Relaxed structures: MnZnGa2

In MnZnGa2, one Zn atom in 8 was replaced by Al, Cu or Hg. All runs used one cell of 32 atoms, in which the atoms and the lattice relaxed.

MnZnGa2 (P4/mmm), spin-polarized, relaxed in r2SCAN:
{"group": "P4/mmm", "cell": {"a": 3.917, "c": 3.835}, "sites": [["Ga", "2e", 0, 0.5, 0.5], ["Mn", "1a", 0, 0, 0], ["Zn", "1c", 0.5, 0.5, 0]]}

MnZnGa2 (P4/mmm), spin-polarized, relaxed in r2SCAN+rVV10:
{"group": "P4/mmm", "cell": {"a": 3.897, "c": 3.816}, "sites": [["Ga", "2e", 0, 0.5, 0.5], ["Mn", "1a", 0, 0, 0], ["Zn", "1c", 0.5, 0.5, 0]]}

MnZnGa2 (P4/mmm), spin-polarized, relaxed in HSE06:
{"group": "P4/mmm", "cell": {"a": 3.998, "c": 3.927}, "sites": [["Ga", "2e", 0, 0.5, 0.5], ["Mn", "1a", 0, 0, 0], ["Zn", "1c", 0.5, 0.5, 0]]}

Al substituting for Zn in MnZnGa2 (P4/mmm), 1 in 8, spin-polarized, relaxed in r2SCAN:
{"group": "Fmmm", "cell": {"a": 11.098, "b": 11.1, "c": 15.341}, "sites": [["Al", "4a", 0, 0, 0], ["Ga", "32p", 0.1247, 0.1247, 0.3754], ["Ga", "32p", 0.1261, 0.1261, 0.126], ["Mn", "8c", 0, 0.25, 0.25], ["Mn", "8d", 0.25, 0, 0.25], ["Mn", "8g", 0.2488, 0, 0], ["Mn", "8h", 0, 0.2487, 0], ["Zn", "4b", 0, 0, 0.5], ["Zn", "8e", 0.25, 0.25, 0], ["Zn", "8f", 0.25, 0.25, 0.25], ["Zn", "8i", 0, 0, 0.2496]]}

Al substituting for Zn in MnZnGa2 (P4/mmm), 1 in 8, spin-polarized, relaxed in r2SCAN+rVV10:
{"group": "Fmmm", "cell": {"a": 11.046, "b": 11.05, "c": 15.256}, "sites": [["Al", "4b", 0, 0, 0.5], ["Ga", "32p", 0.1247, 0.1247, 0.1246], ["Ga", "32p", 0.1261, 0.1261, 0.3739], ["Mn", "8c", 0, 0.25, 0.25], ["Mn", "8d", 0.25, 0, 0.25], ["Mn", "8g", 0.2486, 0, 0.5], ["Mn", "8h", 0, 0.2486, 0.5], ["Zn", "4a", 0, 0, 0], ["Zn", "8e", 0.25, 0.25, 0], ["Zn", "8f", 0.25, 0.25, 0.25], ["Zn", "8i", 0, 0, 0.2503]]}

Al substituting for Zn in MnZnGa2 (P4/mmm), 1 in 8, spin-polarized, relaxed in HSE06:
{"group": "Fmmm", "cell": {"a": 11.333, "b": 11.335, "c": 15.698}, "sites": [["Al", "4b", 0, 0, 0.5], ["Ga", "32p", 0.1247, 0.1247, 0.1248], ["Ga", "32p", 0.1261, 0.1261, 0.3744], ["Mn", "8c", 0, 0.25, 0.25], ["Mn", "8d", 0.25, 0, 0.25], ["Mn", "8g", 0.2492, 0, 0.5], ["Mn", "8h", 0, 0.2493, 0.5], ["Zn", "4a", 0, 0, 0], ["Zn", "8e", 0.25, 0.25, 0], ["Zn", "8f", 0.25, 0.25, 0.25], ["Zn", "8i", 0, 0, 0.2508]]}

Cu substituting for Zn in MnZnGa2 (P4/mmm), 1 in 8, spin-polarized, relaxed in r2SCAN:
{"group": "I4/mmm", "cell": {"a": 7.817, "c": 15.261}, "sites": [["Cu", "2b", 0, 0, 0.5], ["Ga", "16n", 0, 0.2457, 0.3779], ["Ga", "16n", 0, 0.2512, 0.1253], ["Mn", "8f", 0.25, 0.25, 0.25], ["Mn", "8h", 0.2479, 0.2479, 0], ["Zn", "2a", 0, 0, 0], ["Zn", "4c", 0, 0.5, 0], ["Zn", "4d", 0, 0.5, 0.25], ["Zn", "4e", 0, 0, 0.2498]]}

Cu substituting for Zn in MnZnGa2 (P4/mmm), 1 in 8, spin-polarized, relaxed in PBEsol:
{"group": "Fmmm", "cell": {"a": 10.901, "b": 10.903, "c": 14.833}, "sites": [["Cu", "4b", 0, 0, 0.5], ["Ga", "32p", 0.1231, 0.1231, 0.3782], ["Ga", "32p", 0.1254, 0.1254, 0.1257], ["Mn", "8c", 0, 0.25, 0.25], ["Mn", "8d", 0.25, 0, 0.25], ["Mn", "8g", 0.2465, 0, 0], ["Mn", "8h", 0, 0.2465, 0], ["Zn", "4a", 0, 0, 0], ["Zn", "8e", 0.25, 0.25, 0], ["Zn", "8f", 0.25, 0.25, 0.25], ["Zn", "8i", 0, 0, 0.2503]]}

Cu substituting for Zn in MnZnGa2 (P4/mmm), 1 in 8, spin-polarized, relaxed in r2SCAN+rVV10:
{"group": "Fmmm", "cell": {"a": 10.996, "b": 10.998, "c": 15.187}, "sites": [["Cu", "4b", 0, 0, 0.5], ["Ga", "32p", 0.1229, 0.1229, 0.3779], ["Ga", "32p", 0.1256, 0.1256, 0.1253], ["Mn", "8c", 0, 0.25, 0.25], ["Mn", "8d", 0.25, 0, 0.25], ["Mn", "8g", 0.2479, 0, 0], ["Mn", "8h", 0, 0.2479, 0], ["Zn", "4a", 0, 0, 0], ["Zn", "8e", 0.25, 0.25, 0], ["Zn", "8f", 0.25, 0.25, 0.25], ["Zn", "8i", 0, 0, 0.2498]]}

Cu substituting for Zn in MnZnGa2 (P4/mmm), 1 in 8, spin-polarized, relaxed in HSE06:
{"group": "I4/mmm", "cell": {"a": 7.972, "c": 15.662}, "sites": [["Cu", "2a", 0, 0, 0], ["Ga", "16n", 0, 0.2454, 0.1227], ["Ga", "16n", 0, 0.2514, 0.3751], ["Mn", "8f", 0.25, 0.25, 0.25], ["Mn", "8h", 0.2494, 0.2494, 0.5], ["Zn", "2b", 0, 0, 0.5], ["Zn", "4c", 0, 0.5, 0], ["Zn", "4d", 0, 0.5, 0.25], ["Zn", "4e", 0, 0, 0.2511]]}

Hg substituting for Zn in MnZnGa2 (P4/mmm), 1 in 8, spin-polarized, relaxed in r2SCAN:
{"group": "I4/mmm", "cell": {"a": 7.89, "c": 15.47}, "sites": [["Ga", "16n", 0, 0.2488, 0.3742], ["Ga", "16n", 0, 0.2561, 0.1281], ["Hg", "2a", 0, 0, 0], ["Mn", "8f", 0.25, 0.25, 0.25], ["Mn", "8h", 0.244, 0.244, 0.5], ["Zn", "2b", 0, 0, 0.5], ["Zn", "4c", 0, 0.5, 0], ["Zn", "4d", 0, 0.5, 0.25], ["Zn", "4e", 0, 0, 0.2491]]}

Hg substituting for Zn in MnZnGa2 (P4/mmm), 1 in 8, spin-polarized, relaxed in PBEsol:
{"group": "Fmmm", "cell": {"a": 10.992, "b": 10.994, "c": 15.034}, "sites": [["Ga", "32p", 0.1244, 0.1244, 0.1259], ["Ga", "32p", 0.128, 0.128, 0.3718], ["Hg", "4b", 0, 0, 0.5], ["Mn", "8c", 0, 0.25, 0.25], ["Mn", "8d", 0.25, 0, 0.25], ["Mn", "8g", 0.2433, 0, 0], ["Mn", "8h", 0, 0.2433, 0], ["Zn", "4a", 0, 0, 0], ["Zn", "8e", 0.25, 0.25, 0], ["Zn", "8f", 0.25, 0.25, 0.25], ["Zn", "8i", 0, 0, 0.2509]]}

Hg substituting for Zn in MnZnGa2 (P4/mmm), 1 in 8, spin-polarized, relaxed in r2SCAN+rVV10:
{"group": "Fmmm", "cell": {"a": 11.101, "b": 11.103, "c": 15.384}, "sites": [["Ga", "32p", 0.1244, 0.1244, 0.1257], ["Ga", "32p", 0.1281, 0.1281, 0.3721], ["Hg", "4b", 0, 0, 0.5], ["Mn", "8c", 0, 0.25, 0.25], ["Mn", "8d", 0.25, 0, 0.25], ["Mn", "8g", 0.2441, 0, 0], ["Mn", "8h", 0, 0.2441, 0], ["Zn", "4a", 0, 0, 0], ["Zn", "8e", 0.25, 0.25, 0], ["Zn", "8f", 0.25, 0.25, 0.25], ["Zn", "8i", 0, 0, 0.251]]}

Hg substituting for Zn in MnZnGa2 (P4/mmm), 1 in 8, spin-polarized, relaxed in HSE06:
{"group": "Fmmm", "cell": {"a": 11.37, "b": 11.371, "c": 15.848}, "sites": [["Ga", "32p", 0.1244, 0.1244, 0.1256], ["Ga", "32p", 0.1278, 0.1278, 0.3723], ["Hg", "4b", 0, 0, 0.5], ["Mn", "8c", 0, 0.25, 0.25], ["Mn", "8d", 0.25, 0, 0.25], ["Mn", "8g", 0.2452, 0, 0], ["Mn", "8h", 0, 0.2452, 0], ["Zn", "4a", 0, 0, 0], ["Zn", "8e", 0.25, 0.25, 0], ["Zn", "8f", 0.25, 0.25, 0.25], ["Zn", "8i", 0, 0, 0.2511]]}
